Relaxed structures: Co3CuAl2

Biaxial strain was applied to Co3CuAl2 in the (001) plane. Positive strain is tensile. The atoms and the rest of the lattice relaxed, so that the only stress is the imposed one.

Co3CuAl2 (P4mm), spin-polarized, relaxed in optB88-vdW (VASP):
{"group": "P4mm", "cell": {"a": 2.816, "c": 8.856}, "sites": [["Al", "1a", 0, 0, 0.0056], ["Al", "1b", 0.5, 0.5, 0.5034], ["Co", "1a", 0, 0, 0.3313], ["Co", "1a", 0, 0, 0.6572], ["Co", "1b", 0.5, 0.5, 0.173], ["Cu", "1b", 0.5, 0.5, 0.8294]]}

Co3CuAl2 (P4mm), spin-polarized, relaxed in OFR2 (VASP):
{"group": "P4mm", "cell": {"a": 2.795, "c": 8.711}, "sites": [["Al", "1a", 0, 0, 0.0041], ["Al", "1b", 0.5, 0.5, 0.5034], ["Co", "1a", 0, 0, 0.33], ["Co", "1a", 0, 0, 0.6593], ["Co", "1b", 0.5, 0.5, 0.1741], ["Cu", "1b", 0.5, 0.5, 0.8291]]}

Co3CuAl2 (P4mm), spin-polarized, relaxed in HSE06 (our DFT code) (doubtful):
{"group": "P4mm", "cell": {"a": 2.993, "c": 8.524}, "sites": [["Al", "1a", 0, 0, 0.008], ["Al", "1b", 0.5, 0.5, 0.4928], ["Co", "1a", 0, 0, 0.3252], ["Co", "1a", 0, 0, 0.6687], ["Co", "1b", 0.5, 0.5, 0.1709], ["Cu", "1b", 0.5, 0.5, 0.8345]]}

Co3CuAl2 (P4mm), spin-polarized, relaxed in AM05 (SIESTA):
{"group": "P4mm", "cell": {"a": 2.796, "c": 8.735}, "sites": [["Al", "1a", 0, 0, 0.0042], ["Al", "1b", 0.5, 0.5, 0.5033], ["Co", "1a", 0, 0, 0.3308], ["Co", "1a", 0, 0, 0.6599], ["Co", "1b", 0.5, 0.5, 0.1734], ["Cu", "1b", 0.5, 0.5, 0.8284]]}

Co3CuAl2 (P4mm), -3% biaxial strain in the (001) plane, spin-polarized, relaxed in PBEsol (our DFT code):
{"group": "P4mm", "cell": {"a": 2.707, "c": 9.173}, "sites": [["Al", "1a", 0, 0, 0.005], ["Al", "1b", 0.5, 0.5, 0.5036], ["Co", "1a", 0, 0, 0.3309], ["Co", "1a", 0, 0, 0.6594], ["Co", "1b", 0.5, 0.5, 0.1736], ["Cu", "1b", 0.5, 0.5, 0.8276]]}

Co3CuAl2 (P4mm), -3% biaxial strain in the (001) plane, spin-polarized, relaxed in optB88-vdW (VASP):
{"group": "P4mm", "cell": {"a": 2.732, "c": 9.279}, "sites": [["Al", "1a", 0, 0, 0.0069], ["Al", "1b", 0.5, 0.5, 0.503], ["Co", "1a", 0, 0, 0.3319], ["Co", "1a", 0, 0, 0.6569], ["Co", "1b", 0.5, 0.5, 0.1734], ["Cu", "1b", 0.5, 0.5, 0.8279]]}

Co3CuAl2 (P4mm), -3% biaxial strain in the (001) plane, spin-polarized, relaxed in r2SCAN (our DFT code) (doubtful):
{"group": "P4mm", "cell": {"a": 2.758, "c": 8.975}, "sites": [["Al", "1a", 0, 0, 0.0036], ["Al", "1b", 0.5, 0.5, 0.5046], ["Co", "1a", 0, 0, 0.3295], ["Co", "1a", 0, 0, 0.6586], ["Co", "1b", 0.5, 0.5, 0.1752], ["Cu", "1b", 0.5, 0.5, 0.8284]]}

Co3CuAl2 (P4mm), -1.5% biaxial strain in the (001) plane, spin-polarized, relaxed in PBEsol (our DFT code):
{"group": "P4mm", "cell": {"a": 2.749, "c": 8.951}, "sites": [["Al", "1a", 0, 0, 0.0044], ["Al", "1b", 0.5, 0.5, 0.5038], ["Co", "1a", 0, 0, 0.3309], ["Co", "1a", 0, 0, 0.6593], ["Co", "1b", 0.5, 0.5, 0.1733], ["Cu", "1b", 0.5, 0.5, 0.8283]]}

Co3CuAl2 (P4mm), -1.5% biaxial strain in the (001) plane, spin-polarized, relaxed in optB88-vdW (VASP):
{"group": "P4mm", "cell": {"a": 2.774, "c": 9.055}, "sites": [["Al", "1a", 0, 0, 0.0062], ["Al", "1b", 0.5, 0.5, 0.5033], ["Co", "1a", 0, 0, 0.3317], ["Co", "1a", 0, 0, 0.657], ["Co", "1b", 0.5, 0.5, 0.1731], ["Cu", "1b", 0.5, 0.5, 0.8286]]}

Co3CuAl2 (P4mm), -1.5% biaxial strain in the (001) plane, spin-polarized, relaxed in r2SCAN (our DFT code):
{"group": "P4mm", "cell": {"a": 2.801, "c": 8.774}, "sites": [["Al", "1a", 0, 0, 0.0028], ["Al", "1b", 0.5, 0.5, 0.5049], ["Co", "1a", 0, 0, 0.3282], ["Co", "1a", 0, 0, 0.6593], ["Co", "1b", 0.5, 0.5, 0.1755], ["Cu", "1b", 0.5, 0.5, 0.8294]]}

Co3CuAl2 (P4mm), -1.5% biaxial strain in the (001) plane, spin-polarized, relaxed in HSE06 (our DFT code) (doubtful):
{"group": "P4mm", "cell": {"a": 2.918, "c": 8.843}, "sites": [["Al", "1a", 0, 0, 0.0098], ["Al", "1b", 0.5, 0.5, 0.4903], ["Co", "1a", 0, 0, 0.3244], ["Co", "1a", 0, 0, 0.6679], ["Co", "1b", 0.5, 0.5, 0.1719], ["Cu", "1b", 0.5, 0.5, 0.8356]]}

Co3CuAl2 (P4mm), +1.5% biaxial strain in the (001) plane, spin-polarized, relaxed in PBEsol (our DFT code):
{"group": "P4mm", "cell": {"a": 2.833, "c": 8.567}, "sites": [["Al", "1a", 0, 0, 0.0034], ["Al", "1b", 0.5, 0.5, 0.5037], ["Co", "1a", 0, 0, 0.3303], ["Co", "1a", 0, 0, 0.6598], ["Co", "1b", 0.5, 0.5, 0.173], ["Cu", "1b", 0.5, 0.5, 0.8298]]}

Co3CuAl2 (P4mm), +1.5% biaxial strain in the (001) plane, spin-polarized, relaxed in optB88-vdW (VASP):
{"group": "P4mm", "cell": {"a": 2.858, "c": 8.665}, "sites": [["Al", "1a", 0, 0, 0.005], ["Al", "1b", 0.5, 0.5, 0.5034], ["Co", "1a", 0, 0, 0.3307], ["Co", "1a", 0, 0, 0.6577], ["Co", "1b", 0.5, 0.5, 0.1729], ["Cu", "1b", 0.5, 0.5, 0.8303]]}

Co3CuAl2 (P4mm), +1.5% biaxial strain in the (001) plane, spin-polarized, relaxed in r2SCAN (our DFT code) (doubtful):
{"group": "P4mm", "cell": {"a": 2.886, "c": 8.451}, "sites": [["Al", "1a", 0, 0, 0.0016], ["Al", "1b", 0.5, 0.5, 0.5049], ["Co", "1a", 0, 0, 0.3264], ["Co", "1a", 0, 0, 0.6599], ["Co", "1b", 0.5, 0.5, 0.178], ["Cu", "1b", 0.5, 0.5, 0.8292]]}

Co3CuAl2 (P4mm), +1.5% biaxial strain in the (001) plane, spin-polarized, relaxed in OFR2 (VASP):
{"group": "P4mm", "cell": {"a": 2.838, "c": 8.534}, "sites": [["Al", "1a", 0, 0, 0.0035], ["Al", "1b", 0.5, 0.5, 0.5035], ["Co", "1a", 0, 0, 0.3292], ["Co", "1a", 0, 0, 0.6598], ["Co", "1b", 0.5, 0.5, 0.1744], ["Cu", "1b", 0.5, 0.5, 0.8297]]}

Co3CuAl2 (P4mm), +1.5% biaxial strain in the (001) plane, spin-polarized, relaxed in HSE06 (our DFT code) (doubtful):
{"group": "P4mm", "cell": {"a": 3.007, "c": 8.489}, "sites": [["Al", "1a", 0, 0, 0.0078], ["Al", "1b", 0.5, 0.5, 0.4932], ["Co", "1a", 0, 0, 0.3253], ["Co", "1a", 0, 0, 0.6688], ["Co", "1b", 0.5, 0.5, 0.1708], ["Cu", "1b", 0.5, 0.5, 0.8341]]}

Co3CuAl2 (P4mm), +3% biaxial strain in the (001) plane, spin-polarized, relaxed in PBEsol (our DFT code):
{"group": "P4mm", "cell": {"a": 2.875, "c": 8.393}, "sites": [["Al", "1a", 0, 0, 0.0028], ["Al", "1b", 0.5, 0.5, 0.5037], ["Co", "1a", 0, 0, 0.3298], ["Co", "1a", 0, 0, 0.6603], ["Co", "1b", 0.5, 0.5, 0.1729], ["Cu", "1b", 0.5, 0.5, 0.8305]]}

Co3CuAl2 (P4mm), +3% biaxial strain in the (001) plane, spin-polarized, relaxed in optB88-vdW (VASP):
{"group": "P4mm", "cell": {"a": 2.9, "c": 8.483}, "sites": [["Al", "1a", 0, 0, 0.0043], ["Al", "1b", 0.5, 0.5, 0.5035], ["Co", "1a", 0, 0, 0.33], ["Co", "1a", 0, 0, 0.6583], ["Co", "1b", 0.5, 0.5, 0.173], ["Cu", "1b", 0.5, 0.5, 0.831]]}

Co3CuAl2 (P4mm), +3% biaxial strain in the (001) plane, spin-polarized, relaxed in r2SCAN (our DFT code) (doubtful):
{"group": "P4mm", "cell": {"a": 2.929, "c": 8.304}, "sites": [["Al", "1a", 0, 0, 0.0006], ["Al", "1b", 0.5, 0.5, 0.5054], ["Co", "1a", 0, 0, 0.3254], ["Co", "1a", 0, 0, 0.6603], ["Co", "1b", 0.5, 0.5, 0.1789], ["Cu", "1b", 0.5, 0.5, 0.8295]]}

Co3CuAl2 (P4mm), +3% biaxial strain in the (001) plane, spin-polarized, relaxed in OFR2 (VASP):
{"group": "P4mm", "cell": {"a": 2.88, "c": 8.367}, "sites": [["Al", "1a", 0, 0, 0.0023], ["Al", "1b", 0.5, 0.5, 0.5037], ["Co", "1a", 0, 0, 0.328], ["Co", "1a", 0, 0, 0.6606], ["Co", "1b", 0.5, 0.5, 0.1746], ["Cu", "1b", 0.5, 0.5, 0.8309]]}

Co3CuAl2 (P4mm), +3% biaxial strain in the (001) plane, spin-polarized, relaxed in HSE06 (our DFT code) (doubtful):
{"group": "P4mm", "cell": {"a": 3.051, "c": 8.378}, "sites": [["Al", "1a", 0, 0, 0.0071], ["Al", "1b", 0.5, 0.5, 0.4945], ["Co", "1a", 0, 0, 0.3255], ["Co", "1a", 0, 0, 0.6694], ["Co", "1b", 0.5, 0.5, 0.1705], ["Cu", "1b", 0.5, 0.5, 0.833]]}

Co3CuAl2 (P4mm), +3% biaxial strain in the (001) plane, spin-polarized, relaxed in AM05 (SIESTA):
{"group": "P4mm", "cell": {"a": 2.88, "c": 8.38}, "sites": [["Al", "1a", 0, 0, 0.0032], ["Al", "1b", 0.5, 0.5, 0.5032], ["Co", "1a", 0, 0, 0.33], ["Co", "1a", 0, 0, 0.6606], ["Co", "1b", 0.5, 0.5, 0.1731], ["Cu", "1b", 0.5, 0.5, 0.8298]]}

Co3CuAl2 (P4mm), +3% biaxial strain in the (001) plane, other dimensions held, spin-polarized, relaxed in PBEsol (our DFT code):
{"group": "P4mm", "cell": {"a": 2.875, "c": 8.752}, "sites": [["Al", "1a", 0, 0, 0.0047], ["Al", "1b", 0.5, 0.5, 0.5038], ["Co", "1a", 0, 0, 0.3298], ["Co", "1a", 0, 0, 0.6587], ["Co", "1b", 0.5, 0.5, 0.1744], ["Cu", "1b", 0.5, 0.5, 0.8286]]}

Co3CuAl2 (P4mm), +3% biaxial strain in the (001) plane, other dimensions held, spin-polarized, relaxed in optB88-vdW (VASP):
{"group": "P4mm", "cell": {"a": 2.9, "c": 8.856}, "sites": [["Al", "1a", 0, 0, 0.0066], ["Al", "1b", 0.5, 0.5, 0.5035], ["Co", "1a", 0, 0, 0.3302], ["Co", "1a", 0, 0, 0.656], ["Co", "1b", 0.5, 0.5, 0.1746], ["Cu", "1b", 0.5, 0.5, 0.8291]]}

Co3CuAl2 (P4mm), +3% biaxial strain in the (001) plane, other dimensions held, spin-polarized, relaxed in r2SCAN (our DFT code) (doubtful):
{"group": "P4mm", "cell": {"a": 2.929, "c": 8.602}, "sites": [["Al", "1a", 0, 0, 0.0022], ["Al", "1b", 0.5, 0.5, 0.5048], ["Co", "1a", 0, 0, 0.3248], ["Co", "1a", 0, 0, 0.6597], ["Co", "1b", 0.5, 0.5, 0.1803], ["Cu", "1b", 0.5, 0.5, 0.8283]]}

Co3CuAl2 (P4mm), +3% biaxial strain in the (001) plane, other dimensions held, spin-polarized, relaxed in OFR2 (VASP):
{"group": "P4mm", "cell": {"a": 2.88, "c": 8.709}, "sites": [["Al", "1a", 0, 0, 0.0043], ["Al", "1b", 0.5, 0.5, 0.5038], ["Co", "1a", 0, 0, 0.328], ["Co", "1a", 0, 0, 0.6589], ["Co", "1b", 0.5, 0.5, 0.1763], ["Cu", "1b", 0.5, 0.5, 0.8288]]}

Co3CuAl2 (P4mm), +3% biaxial strain in the (001) plane, other dimensions held, spin-polarized, relaxed in HSE06 (our DFT code) (doubtful):
{"group": "P4mm", "cell": {"a": 3.051, "c": 8.641}, "sites": [["Al", "1a", 0, 0, 0.0085], ["Al", "1b", 0.5, 0.5, 0.4927], ["Co", "1a", 0, 0, 0.3248], ["Co", "1a", 0, 0, 0.6688], ["Co", "1b", 0.5, 0.5, 0.171], ["Cu", "1b", 0.5, 0.5, 0.8342]]}
